Computed properties of Ba7Ga3O2 (Cmmm)

Ba7Ga3O2 was derived from Ba7In3O2 (Cmmm) by replacing In by Ga.

The DFT code relaxed the cell in PBEsol, with the DFT code's soft PAW datasets, plane waves to 420 eV, Gaussian smearing of 0.1 eV. A copy was also relaxed with the hybrid HSE06, the machine-learned potential SevenNet-l3i5 and r2SCAN.

Computing times, on virtual CPUs of a shared Intel Xeon server
Method | k-points | One run
PBEsol | 6×6×6 | 2.3 min on 1 CPU
r2SCAN | 6×6×6 | 2.5 min on 1 CPU
HSE06 | 6×6×6 | 62 s on 16 CPUs
SevenNet-l3i5 | n/a | under 1 s on 1 CPU
One run is the wall time to compute the 12-atom cell from scratch, at fixed geometry with those k-points, plus any analysis of its bands, orbitals and charges, which differs between methods.

A machine-learned potential finds that this structure, once disturbed, distorts and gains at least 42 meV per atom. HSE06 tends to make a metal's bands too wide and its moments too large, so a GGA is often nearer to measurement. The density of states is a broadened average over interpolated bands, and can be 20% or more from the value at the Fermi level itself.

{"space_group": "Cmmm (No. 65)", "abc_angstrom": [5.281, 25.651, 5.335], "angles": [90, 90, 90], "sites": [["O", "4i", 0, 0.1054, 0], ["Ga", "2c", 0, 0.5, 0.5], ["Ga", "4j", 0, 0.2925, 0.5], ["Ba", "2a", 0, 0, 0], ["Ba", "4i", 0, 0.208, 0], ["Ba", "4i", 0, 0.4021, 0], ["Ba", "4j", 0, 0.111, 0.5]]}

At 0 K, PBEsol finds a vibration that is very soft or unstable.

Formation energy (eV/atom): PBEsol gives −1.040, HSE06 gives −1.015, SevenNet-l3i5 gives −1.016, r2SCAN gives −1.124
Volume per atom (Å³): PBEsol gives 30.11, HSE06 gives 31.77, SevenNet-l3i5 gives 33.07, r2SCAN gives 31.58
Bulk modulus (GPa): SevenNet-l3i5 gives 30
Density of states within 0.4 eV of E_F (states/eV per atom): PBEsol gives 0.62, HSE06 gives 0.52, r2SCAN gives 0.58
Highest phonon at Γ (cm⁻¹): PBEsol gives 264, SevenNet-l3i5 gives 170, r2SCAN gives 265

It has no band gap in PBEsol, and the states at the Fermi level are mainly Ga p and Ba d. It has none in HSE06 either.